Relaxed structures: TiTa2Ru3

In TiTa2Ru3, every Ta atom was replaced by Nb or Mo. Each began in the structure of TiTa2Ru3, and the atoms and the lattice relaxed within its symmetry.

TiTa2Ru3 (P4/mmm), relaxed in MS-PBEl (VASP):
{"group": "P4/mmm", "cell": {"a": 3.063, "c": 9.737}, "sites": [["Ru", "1d", 0.5, 0.5, 0.5], ["Ru", "2h", 0.5, 0.5, 0.1578], ["Ta", "2g", 0, 0, 0.328], ["Ti", "1a", 0, 0, 0]]}

TiNb2Ru3 (P4/mmm), relaxed in MS-PBEl (VASP):
{"group": "P4/mmm", "cell": {"a": 3.069, "c": 9.73}, "sites": [["Nb", "2g", 0, 0, 0.3284], ["Ru", "1d", 0.5, 0.5, 0.5], ["Ru", "2h", 0.5, 0.5, 0.1557], ["Ti", "1a", 0, 0, 0]]}

TiMo2Ru3 (P4/mmm), unstable to distortion according to a learned potential, relaxed in PBEsol (our DFT code):
{"group": "P4/mmm", "cell": {"a": 2.892, "c": 10.261}, "sites": [["Mo", "2g", 0, 0, 0.3246], ["Ru", "1d", 0.5, 0.5, 0.5], ["Ru", "2h", 0.5, 0.5, 0.1514], ["Ti", "1a", 0, 0, 0]]}

TiMo2Ru3 (P4/mmm), unstable to distortion according to a learned potential, relaxed in MS-PBEl (VASP):
{"group": "P4/mmm", "cell": {"a": 2.911, "c": 10.298}, "sites": [["Mo", "2g", 0, 0, 0.3253], ["Ru", "1d", 0.5, 0.5, 0.5], ["Ru", "2h", 0.5, 0.5, 0.1523], ["Ti", "1a", 0, 0, 0]]}

TiMo2Ru3 (P4/mmm), unstable to distortion according to a learned potential, relaxed in r2SCAN+SOC (our DFT code):
{"group": "P4/mmm", "cell": {"a": 2.915, "c": 10.277}, "sites": [["Mo", "2g", 0, 0, 0.3249], ["Ru", "1d", 0.5, 0.5, 0.5], ["Ru", "2h", 0.5, 0.5, 0.1513], ["Ti", "1a", 0, 0, 0]]}

TiMo2Ru3 (P4/mmm), held on the lattice of TiTa2Ru3, relaxed in r2SCAN (our DFT code):
{"group": "P4/mmm", "cell": {"a": 3.067, "c": 9.732}, "sites": [["Mo", "2g", 0, 0, 0.3264], ["Ru", "1d", 0.5, 0.5, 0.5], ["Ru", "2h", 0.5, 0.5, 0.1536], ["Ti", "1a", 0, 0, 0]]}

TiMo2Ru3 (P4/mmm), held on the lattice of TiTa2Ru3, relaxed in PBEsol (our DFT code):
{"group": "P4/mmm", "cell": {"a": 3.047, "c": 9.7}, "sites": [["Mo", "2g", 0, 0, 0.3259], ["Ru", "1d", 0.5, 0.5, 0.5], ["Ru", "2h", 0.5, 0.5, 0.1534], ["Ti", "1a", 0, 0, 0]]}

TiMo2Ru3 (P4/mmm), held on the lattice of TiTa2Ru3, relaxed in MS-PBEl (VASP):
{"group": "P4/mmm", "cell": {"a": 3.063, "c": 9.735}, "sites": [["Mo", "2g", 0, 0, 0.3268], ["Ru", "1d", 0.5, 0.5, 0.5], ["Ru", "2h", 0.5, 0.5, 0.1544], ["Ti", "1a", 0, 0, 0]]}

TiMo2Ru3 (P4/mmm), held on the lattice of TiTa2Ru3, relaxed in r2SCAN+SOC (our DFT code):
{"group": "P4/mmm", "cell": {"a": 3.068, "c": 9.727}, "sites": [["Mo", "2g", 0, 0, 0.3265], ["Ru", "1d", 0.5, 0.5, 0.5], ["Ru", "2h", 0.5, 0.5, 0.1537], ["Ti", "1a", 0, 0, 0]]}
